Relaxed structures: SnAs

Shear strain was applied to SnAs between [110] and [001]. The strain is the decrease of the right angle between them, in hundredths of a radian. Only the atoms relaxed in the strained cells.

SnAs (Fm-3m), +1.2% shear strain between [110] and [001], relaxed in PBEsol (VASP):
{"group": "C2/m", "cell": {"a": 6.963, "b": 4.043, "c": 4.043, "beta": 124.81}, "sites": [["As", "2a", 0, 0, 0], ["Sn", "2d", 0, 0.5, 0.5]]}

SnAs (Fm-3m), +2.4% shear strain between [110] and [001], relaxed in PBEsol (VASP):
{"group": "C2/m", "cell": {"a": 6.923, "b": 4.043, "c": 4.043, "beta": 124.35}, "sites": [["As", "2a", 0, 0, 0], ["Sn", "2d", 0, 0.5, 0.5]]}

SnAs (Fm-3m), +3.6% shear strain between [110] and [001], relaxed in PBEsol (VASP):
{"group": "C2/m", "cell": {"a": 6.884, "b": 4.043, "c": 4.044, "beta": 123.88}, "sites": [["As", "2a", 0, 0, 0], ["Sn", "2d", 0, 0.5, 0.5]]}
